Relaxed structures: Hf3Zr3VBi2

One point defect at a time was put into Hf3Zr3VBi2: Zr vacancy; Zr-on-Bi antisite; V interstitial. The perfect cell has 27 atoms. Its lattice was held, and the atoms relaxed.

Hf3Zr3VBi2 (P31m), relaxed in r2SCAN:
{"group": "P31m", "cell": {"a": 7.814, "c": 3.809}, "sites": [["Bi", "2b", "1/3", "2/3", 0.9999], ["Hf", "3c", 0, 0.765, 0], ["V", "1a", 0, 0, 0.5001], ["Zr", "3c", 0, 0.3891, 0.5]]}

Hf3Zr3VBi2 (P31m), relaxed in PBEsol:
{"group": "P31m", "cell": {"a": 7.777, "c": 3.73}, "sites": [["Bi", "2b", "1/3", "2/3", 0.0001], ["Hf", "3c", 0, 0.2369, 0], ["V", "1a", 0, 0, 0.4998], ["Zr", "3c", 0, 0.6119, 0.5]]}

A neutral Zr vacancy in Hf3Zr3VBi2 (P31m), 27-atom cell, relaxed in r2SCAN:
26
Lattice="7.814 0 3.809 -3.907 6.7671 3.809 -3.907 -6.7671 3.809" pbc="T T T"
Zr -1.533 -2.635 1.915
V 0.139 -0.24 1.878
Zr 3.049 0.01 1.915
Hf -1.81 -0.002 3.68
Hf 0.907 1.567 3.68
Hf -2.951 5.111 3.705
Bi -0.03 -4.524 3.817
Bi 3.933 -2.236 3.817
Hf -3.029 -5.192 3.912
Bi -3.937 -2.285 3.888
Hf 0.948 -1.642 3.881
Hf 6.011 0.027 3.912
Bi 3.947 2.267 3.888
V -0.034 0.06 5.648
Zr 2.362 -4.092 5.695
Zr -1.467 -2.582 5.741
Zr 2.97 -0.02 5.741
Zr -4.814 0.071 5.681
Zr -1.546 2.678 5.741
Zr 2.345 4.204 5.681
Bi -3.917 -2.278 7.545
Bi 3.931 2.253 7.545
Hf 0.897 -1.554 7.645
Hf -1.831 0.015 7.635
Hf 0.903 1.593 7.635
V -0.017 0.03 9.59

A neutral Zr vacancy in Hf3Zr3VBi2 (P31m), 27-atom cell, relaxed in PBEsol:
26
Lattice="7.7773 0 3.7305 -3.8886 6.7353 3.7305 -3.8886 -6.7353 3.7305" pbc="T T T"
V 0.095 -0.165 1.843
Zr -1.533 -2.61 1.871
Zr 3.027 0.022 1.871
Hf -1.825 -0.019 3.645
Hf 0.929 1.571 3.645
Bi -0.021 -4.494 3.732
Bi 3.902 -2.229 3.732
Hf -2.947 5.104 3.678
Hf -2.994 -5.153 3.795
Bi -3.925 -2.288 3.818
Hf 0.939 -1.626 3.757
Hf 5.96 0.016 3.795
Bi 3.944 2.255 3.818
V -0.027 0.046 5.55
Zr 2.359 -4.086 5.575
Zr -1.457 -2.582 5.622
Zr 2.965 -0.029 5.622
Zr -4.794 0.068 5.569
Zr -1.519 2.63 5.616
Zr 2.338 4.186 5.569
Bi -3.913 -2.282 7.384
Bi 3.933 2.248 7.384
Hf 0.905 -1.567 7.487
Hf -1.848 0.002 7.475
Hf 0.922 1.602 7.475
V -0.016 0.027 9.374

A neutral Zr-on-Bi antisite in Hf3Zr3VBi2 (P31m), 27-atom cell, relaxed in r2SCAN:
{"group": "R3", "cell": {"a": 13.534, "c": 11.427}, "sites": [["Bi", "3a", 0, 0, 0.0139], ["Bi", "3a", 0, 0, 0.6694], ["Bi", "9b", 0.0079, 0.6712, 0.3324], ["Hf", "9b", 0.0726, 0.246, 0.3268], ["Hf", "9b", 0.0766, 0.2533, 0.6731], ["Hf", "9b", 0.0777, 0.4906, 0.6738], ["V", "9b", 0.0079, 0.3349, 0.5021], ["Zr", "3a", 0, 0, 0.2982], ["Zr", "9b", 0.1904, 0.1256, 0.491], ["Zr", "9b", 0.1952, 0.7481, 0.832], ["Zr", "9b", 0.2018, 0.1287, 0.8416]]}

A neutral Zr-on-Bi antisite in Hf3Zr3VBi2 (P31m), 27-atom cell, relaxed in PBEsol:
{"group": "R3", "cell": {"a": 13.471, "c": 11.191}, "sites": [["Bi", "3a", 0, 0, 0.3341], ["Bi", "3a", 0, 0, 0.68], ["Bi", "9b", 0.0071, 0.6706, 0.9992], ["Hf", "9b", 0.0738, 0.2461, 0.995], ["Hf", "9b", 0.0771, 0.2526, 0.3388], ["Hf", "9b", 0.0782, 0.4924, 0.339], ["V", "9b", 0.006, 0.3348, 0.1684], ["Zr", "3a", 0, 0, 0.9698], ["Zr", "9b", 0.1943, 0.1269, 0.1595], ["Zr", "9b", 0.1968, 0.7479, 0.4985], ["Zr", "9b", 0.2013, 0.1279, 0.5068]]}

A neutral V interstitial in Hf3Zr3VBi2 (P31m), 27-atom cell, relaxed in r2SCAN:
28
Lattice="7.814 0 3.809 -3.907 6.7671 3.809 -3.907 -6.7671 3.809" pbc="T T T"
V 0.048 0.134 1.803
Zr -1.472 -2.495 1.875
Zr 3.061 -0.066 1.864
Zr -1.637 2.647 1.863
Hf -3.046 -5.22 3.327
Bi -0.161 -4.456 3.821
Bi -3.826 -2.339 3.821
Bi 3.89 -2.24 3.828
Hf 0.914 -1.525 3.773
Hf -1.825 0.057 3.771
Hf 5.895 0.065 3.769
Bi 3.763 2.257 3.777
Bi 0.024 4.415 3.778
Hf -2.939 5.164 3.769
Hf 0.857 1.538 4.324
V -2.696 -4.611 5.727
Zr 2.23 -4.041 5.664
Zr -1.384 -2.341 5.725
Zr -4.663 -0.061 5.664
Zr 2.394 4.2 5.741
Zr 3.112 -0.033 5.795
Zr -1.633 2.706 5.795
V -0.063 -0.05 5.865
Bi 3.881 2.275 7.638
Hf 1.04 -1.612 7.665
Hf -1.965 0.122 7.666
Hf 0.899 1.612 7.664
V -0.106 -0.129 9.446

A neutral V interstitial in Hf3Zr3VBi2 (P31m), 27-atom cell, relaxed in PBEsol:
28
Lattice="7.7773 0 3.7305 -3.8886 6.7353 3.7305 -3.8886 -6.7353 3.7305" pbc="T T T"
Zr -1.459 -2.472 1.847
Zr 3.031 -0.069 1.838
V 0.044 0.131 1.816
Zr -1.623 2.618 1.838
Hf -3.035 -5.201 3.25
Bi -0.171 -4.442 3.747
Bi -3.81 -2.341 3.747
Bi 3.884 -2.24 3.749
Hf 0.933 -1.55 3.703
Hf -1.857 0.061 3.703
Hf 5.866 0.056 3.71
Bi 3.76 2.242 3.704
Bi 0.014 4.405 3.704
Hf -2.932 5.136 3.71
Hf 0.871 1.564 4.202
Zr 2.227 -4.043 5.542
Zr -4.663 -0.065 5.541
V -2.647 -4.531 5.574
Zr -1.362 -2.303 5.627
Zr 2.387 4.19 5.614
V -0.054 -0.041 5.722
Zr 3.095 -0.043 5.674
Zr -1.632 2.687 5.674
Hf 1.042 -1.624 7.494
Hf -1.975 0.118 7.493
Hf 0.896 1.607 7.49
Bi 3.847 2.271 7.479
V -0.107 -0.13 9.237
